Relaxed structures: InGaAlN3

In InGaAlN3, a fraction x of the N atoms was replaced by P. Every composition used one cell of 24 atoms with 12 of these sites, and the atoms and the lattice relaxed.

InGaAlN3 (Pmm2), relaxed in r2SCAN (VASP):
{"group": "Pmm2", "cell": {"a": 3.256, "b": 3.257, "c": 13.953}, "sites": [["Al", "1d", 0.5, 0.5, 0.502], ["Al", "1d", 0.5, 0.5, 0.8441], ["Ga", "1a", 0, 0, 0.9959], ["Ga", "1d", 0.5, 0.5, 0.1538], ["In", "1a", 0, 0, 0.3307], ["In", "1a", 0, 0, 0.6732], ["N", "1b", 0, 0.5, 0.2319], ["N", "1b", 0, 0.5, 0.5738], ["N", "1b", 0, 0.5, 0.9164], ["N", "1c", 0.5, 0, 0.075], ["N", "1c", 0.5, 0, 0.4303], ["N", "1c", 0.5, 0, 0.7728]]}

InGaAlN3 (Pmm2), relaxed in PBEsol (VASP):
{"group": "Pmm2", "cell": {"a": 3.256, "b": 3.257, "c": 13.916}, "sites": [["Al", "1d", 0.5, 0.5, 0.5018], ["Al", "1d", 0.5, 0.5, 0.8442], ["Ga", "1a", 0, 0, 0.9964], ["Ga", "1d", 0.5, 0.5, 0.1539], ["In", "1a", 0, 0, 0.3303], ["In", "1a", 0, 0, 0.6732], ["N", "1b", 0, 0.5, 0.2317], ["N", "1b", 0, 0.5, 0.574], ["N", "1b", 0, 0.5, 0.9171], ["N", "1c", 0.5, 0, 0.0753], ["N", "1c", 0.5, 0, 0.4296], ["N", "1c", 0.5, 0, 0.7724]]}

In2Ga2Al2PN5 (C2), relaxed in PBEsol (VASP):
{"group": "C2", "cell": {"a": 6.751, "b": 28.478, "c": 4.781, "beta": 134.86}, "sites": [["Al", "4c", 0.2202, 0.1772, 0.4435], ["Al", "4c", 0.2497, 0.5007, 0.4913], ["Ga", "4c", 0.2234, 0.3228, 0.4957], ["Ga", "4c", 0.2384, 0.7485, 0.9896], ["In", "4c", 0.2283, 0.0808, 0.0037], ["In", "4c", 0.2293, 0.4205, 0.9544], ["N", "2a", 0, 0.137, 0], ["N", "2a", 0, 0.2841, 0], ["N", "2a", 0, 0.4667, 0], ["N", "2a", 0, 0.7862, 0], ["N", "2a", 0, 0.9684, 0], ["N", "2b", 0, 0.0345, 0.5], ["N", "2b", 0, 0.2123, 0.5], ["N", "2b", 0, 0.3653, 0.5], ["N", "2b", 0, 0.5329, 0.5], ["N", "2b", 0, 0.7107, 0.5], ["P", "2a", 0, 0.6333, 0], ["P", "2b", 0, 0.8674, 0.5]]}

In2Ga2Al2P3N3 (Pmm2), relaxed in r2SCAN (VASP):
{"group": "Pmm2", "cell": {"a": 3.545, "b": 3.685, "c": 15.331}, "sites": [["Al", "1d", 0.5, 0.5, 0.1737], ["Al", "1d", 0.5, 0.5, 0.5149], ["Ga", "1a", 0, 0, 0.988], ["Ga", "1d", 0.5, 0.5, 0.8567], ["In", "1a", 0, 0, 0.3126], ["In", "1a", 0, 0, 0.6543], ["N", "1b", 0, 0.5, 0.2314], ["N", "1b", 0, 0.5, 0.573], ["N", "1b", 0, 0.5, 0.9227], ["P", "1c", 0.5, 0, 0.0821], ["P", "1c", 0.5, 0, 0.4243], ["P", "1c", 0.5, 0, 0.7661]]}

In2Ga2Al2P3N3 (Pmm2), relaxed in PBEsol (VASP):
{"group": "Pmm2", "cell": {"a": 3.526, "b": 3.682, "c": 15.333}, "sites": [["Al", "1d", 0.5, 0.5, 0.1739], ["Al", "1d", 0.5, 0.5, 0.5156], ["Ga", "1a", 0, 0, 0.9873], ["Ga", "1d", 0.5, 0.5, 0.8573], ["In", "1a", 0, 0, 0.3117], ["In", "1a", 0, 0, 0.6538], ["N", "1b", 0, 0.5, 0.2318], ["N", "1b", 0, 0.5, 0.5735], ["N", "1b", 0, 0.5, 0.9226], ["P", "1c", 0.5, 0, 0.0818], ["P", "1c", 0.5, 0, 0.4243], ["P", "1c", 0.5, 0, 0.7664]]}

In4Ga4Al4P11N (Fmm2), relaxed in PBEsol (VASP):
{"group": "Fmm2", "cell": {"a": 7.777, "b": 7.797, "c": 32.935}, "sites": [["Al", "8d", 0.2152, 0, 0.822], ["Al", "8d", 0.2438, 0, 0.9983], ["Ga", "8c", 0, 0.2267, 0.7567], ["Ga", "8d", 0.2408, 0, 0.1753], ["In", "8c", 0, 0.2385, 0.4098], ["In", "8c", 0, 0.2435, 0.587], ["N", "4a", 0, 0, 0.7909], ["P", "4a", 0, 0, 0.1328], ["P", "4a", 0, 0, 0.2915], ["P", "4a", 0, 0, 0.4602], ["P", "4a", 0, 0, 0.637], ["P", "4a", 0, 0, 0.9554], ["P", "8b", 0.25, 0.25, 0.039], ["P", "8b", 0.25, 0.25, 0.216], ["P", "8b", 0.25, 0.25, 0.3619]]}

InGaAlP3 (Pmm2), relaxed in r2SCAN (VASP):
{"group": "Pmm2", "cell": {"a": 3.955, "b": 3.958, "c": 16.874}, "sites": [["Al", "1d", 0.5, 0.5, 0.5], ["Al", "1d", 0.5, 0.5, 0.8418], ["Ga", "1a", 0, 0, 0], ["Ga", "1d", 0.5, 0.5, 0.158], ["In", "1a", 0, 0, 0.3289], ["In", "1a", 0, 0, 0.671], ["P", "1b", 0, 0.5, 0.2362], ["P", "1b", 0, 0.5, 0.578], ["P", "1b", 0, 0.5, 0.9207], ["P", "1c", 0.5, 0, 0.0791], ["P", "1c", 0.5, 0, 0.4222], ["P", "1c", 0.5, 0, 0.7642]]}

InGaAlP3 (Pmm2), relaxed in PBEsol (VASP):
{"group": "Pmm2", "cell": {"a": 3.947, "b": 3.951, "c": 16.824}, "sites": [["Al", "1d", 0.5, 0.5, 0.4999], ["Al", "1d", 0.5, 0.5, 0.8419], ["Ga", "1a", 0, 0, 0.0003], ["Ga", "1d", 0.5, 0.5, 0.1581], ["In", "1a", 0, 0, 0.3287], ["In", "1a", 0, 0, 0.6709], ["P", "1b", 0, 0.5, 0.2362], ["P", "1b", 0, 0.5, 0.5782], ["P", "1b", 0, 0.5, 0.9211], ["P", "1c", 0.5, 0, 0.0792], ["P", "1c", 0.5, 0, 0.4217], ["P", "1c", 0.5, 0, 0.7638]]}
